Computed properties of Ba4SbBr5 (C2/m)

The starting structure is a calculated one from the Alexandria database (agm006063818).

How was it computed?
We optimised the atoms and lattice with plane-wave HSE06 in our DFT code, keeping the symmetry. We then ran r2SCAN+SOC (our DFT code) on the result. For comparison we relaxed it with r2SCAN (our DFT code).

Computing times, on virtual CPUs of a shared AMD EPYC server
Method | k-points | One run
HSE06 (our DFT code) | 5×3×5 | 82 s on 4 CPUs
HSE06 (VASP) | 3×2×3 | not given
r2SCAN (our DFT code) | 5×3×5 | 84 s on 1 CPU
r2SCAN+SOC (our DFT code) | 5×3×5 | 2.3 min on 2 CPUs
mBEEF (VASP) | 5×3×5 | not given
One run is the wall time to compute the 10-atom cell from scratch, at fixed geometry with those k-points, plus any analysis of its bands, orbitals and charges, which differs between methods. Semilocal runs correct the energies, forces and stresses of HSE06 (VASP) for a coarse k-mesh, and a single run's time leaves them out.

The formation energy's elemental references include the Br2 molecule.

Where are the atoms?
data_Ba4SbBr5
_symmetry_space_group_name_H-M 'C2/m'
_symmetry_Int_Tables_number 12
_cell_length_a 19.893
_cell_length_b 4.994
_cell_length_c 8.551
_cell_angle_alpha 90
_cell_angle_beta 104.79
_cell_angle_gamma 90
loop_
_atom_site_label
_atom_site_fract_x
_atom_site_fract_y
_atom_site_fract_z
Br1 0 0 0.5
Br2 0.6962 0 0.1018
Br3 0.3304 0 0.4472
Sb1 0 0 0
Ba1 0.1537 0 0.2929
Ba2 0.4367 0 0.2008

What does the calculation predict?
Property | Method and value
Band gap (eV) | HSE06 gives 2.35, r2SCAN gives 1.99, r2SCAN+SOC gives 1.92
Formation energy (eV/atom) | HSE06 gives −2.170, r2SCAN gives −2.299
Volume per atom (Å³) | HSE06 gives 41.06, r2SCAN gives 40.78
Harmonic-mean electron mass (m_e) | r2SCAN gives 0.768, r2SCAN+SOC gives 0.783
Harmonic-mean hole mass (m_e) | r2SCAN+SOC gives 1.49

In HSE06 the gap is direct. mBEEF in the program VASP disagrees on the harmonic-mean hole mass, giving 1.87 m_e.

What is known of its stability?
At 0 K, PBEsol in our DFT code finds no imaginary vibration at the zone centre.